Cd8STe7 (Pmmm)

Cd8STe7 was derived from Pb8STe7 (Pmmm; itself made from Pb4SSe3 by substitution) by replacing Pb by Cd.

We optimised the atoms and lattice with plane-wave PBEsol in VASP, keeping the symmetry. For comparison we relaxed it with the machine-learned potential PET-OMAD-S.

Computing times, on virtual CPUs of a shared server
Method | k-points | One run
PBEsol (VASP) | 7×3×2 | 2.6 min on 4 CPUs
PET-OMAD-S | n/a | under 1 s on 1 CPU
One run is the wall time to compute the 16-atom cell from scratch, at fixed geometry with those k-points, plus any analysis of its bands, orbitals and charges, which differs between methods.

A machine-learned potential finds that this structure, once disturbed, distorts and gains at least 86 meV per atom. The density of states is a broadened average over interpolated bands, and can be 20% or more from the value at the Fermi level itself. The orbitals' densities at the program's own Fermi level add up to more than the PBEsol density of states. Two such values in three are over 10% too low, and some by half. The formation energy's elemental references include the S8 molecule.

The crystal is orthorhombic (Pmmm). Its primitive cell in POSCAR format:
Cd8STe7
1.0
4.1548 0 0
0 8.5008 0
0 0 11.8907
S Te Cd
1 7 8
Direct
0 0 0.5
0.5 0.2463 0.2541
0 0 0
0.5 0.2463 0.7459
0 0.5 0.5
0.5 0.7537 0.2541
0 0.5 0
0.5 0.7537 0.7459
0 0 0.2644
0.5 0.2459 0
0 0 0.7356
0.5 0.2258 0.5
0 0.5 0.2538
0.5 0.7541 0
0 0.5 0.7462
0.5 0.7742 0.5

Formation energy (eV/atom): PBEsol gives −0.270, PET-OMAD-S gives −0.277
Volume per atom (Å³): PBEsol gives 26.25, PET-OMAD-S gives 26.09
Bulk modulus (GPa): PET-OMAD-S gives 56
Density of states within 0.4 eV of E_F (states/eV per atom): PBEsol gives 0.30

It has no band gap in PBEsol, and the states at the Fermi level are mainly Te p.

At 0 K, PET-OMAD-S finds it unstable, with imaginary vibration at the zone centre (down to 31i cm⁻¹).